Relaxed structures: CdNiO2

One point defect at a time was put into CdNiO2: Ni vacancy; Cd-on-Ni antisite. The perfect cell has 28 atoms. Its lattice was held, and the atoms relaxed.

A neutral Ni vacancy in CdNiO2 (R-3m), 28-atom cell, spin-polarized, relaxed in PBEsol (VASP):
{"group": "R-3", "cell": {"a": 8.256, "c": 15.416}, "sites": [["Cd", "3b", 0, 0, 0.5], ["Cd", "18f", 0.052, 0.8221, 0.1557], ["Ni", "18f", 0.0436, 0.8099, 0.6673], ["O", "6c", 0, 0, 0.2681], ["O", "18f", 0.0492, 0.8139, 0.4019], ["O", "18f", 0.0534, 0.7783, 0.9257]]}

A neutral Cd-on-Ni antisite in CdNiO2 (R-3m), 28-atom cell, spin-polarized, relaxed in PBEsol (VASP):
{"group": "R-3", "cell": {"a": 8.256, "c": 15.416}, "sites": [["Cd", "3a", 0, 0, 0], ["Cd", "3b", 0, 0, 0.5], ["Cd", "18f", 0.0553, 0.8156, 0.1654], ["Ni", "18f", 0.0427, 0.8103, 0.6674], ["O", "6c", 0, 0, 0.2625], ["O", "18f", 0.0443, 0.8097, 0.4025], ["O", "18f", 0.0521, 0.7942, 0.9252]]}
